Relaxed structures: Be2MnCo

Films of Be2MnCo with (110) faces were cut to different thicknesses. Each has the bulk's composition, and bare surfaces. The in-plane lattice was held at the bulk's, and all atoms relaxed.

The (110) surface of Be2MnCo (Fm-3m), 3.7 Å film, spin-polarized, relaxed in PBEsol (Quantum ESPRESSO):
8
Lattice="3.7106 0 0 0 5.2476 0 0 0 14.8551" pbc="T T F"
Be 0 1.085 6.367
Mn 1.855 2.624 6.41
Be 0 4.162 6.367
Co 1.855 0 6.866
Co 0 2.624 7.989
Mn 0 0 8.445
Be 1.855 1.538 8.488
Be 1.855 3.709 8.488

The (110) surface of Be2MnCo (Fm-3m), 5.6 Å film, spin-polarized, relaxed in PBEsol (Quantum ESPRESSO):
12
Lattice="3.7106 0 0 0 5.2476 0 0 0 16.7101" pbc="T T F"
Be 0 1.223 6.468
Mn 1.855 2.624 6.464
Be 0 4.025 6.468
Co 1.855 0 6.597
Mn 0 0 8.355
Be 1.855 1.334 8.355
Co 0 2.624 8.355
Be 1.855 3.913 8.355
Co 1.855 0 10.113
Be 0 1.223 10.242
Mn 1.855 2.624 10.246
Be 0 4.025 10.242

The (110) surface of Be2MnCo (Fm-3m), 7.4 Å film, spin-polarized, relaxed in PBEsol (Quantum ESPRESSO):
16
Lattice="3.7106 0 0 0 5.2476 0 0 0 18.5652" pbc="T T F"
Be 0 1.237 6.273
Be 0 4.01 6.273
Co 1.855 0 6.645
Mn 1.855 2.624 6.585
Mn 0 0 8.176
Co 0 2.624 8.212
Be 1.855 1.323 8.531
Be 1.855 3.925 8.531
Be 0 1.301 10.034
Be 0 3.946 10.034
Co 1.855 0 10.354
Mn 1.855 2.624 10.389
Co 0 2.624 11.92
Mn 0 0 11.98
Be 1.855 1.387 12.292
Be 1.855 3.861 12.292
